Relaxed structures: Cs2PbCl6

In Cs2PbCl6, every Pb atom was replaced by Si or Hf. Each began in the structure of Cs2PbCl6, and the atoms and the lattice relaxed within its symmetry.

Cs2PbCl6 (Fm-3m), relaxed in AM05 (Quantum ESPRESSO):
{"group": "Fm-3m", "cell": {"a": 10.77}, "sites": [["Cl", "24e", 0, 0, 0.2362], ["Cs", "8c", 0.25, 0.25, 0.25], ["Pb", "4a", 0, 0, 0]]}

Cs2SiCl6 (Fm-3m), relaxed in PBEsol (GPAW):
{"group": "Fm-3m", "cell": {"a": 10.13}, "sites": [["Cl", "24e", 0, 0, 0.22], ["Cs", "8c", 0.25, 0.25, 0.25], ["Si", "4a", 0, 0, 0]]}

Cs2SiCl6 (Fm-3m), relaxed in AM05 (Quantum ESPRESSO):
{"group": "Fm-3m", "cell": {"a": 10.432}, "sites": [["Cl", "24e", 0, 0, 0.2135], ["Cs", "8c", 0.25, 0.25, 0.25], ["Si", "4a", 0, 0, 0]]}
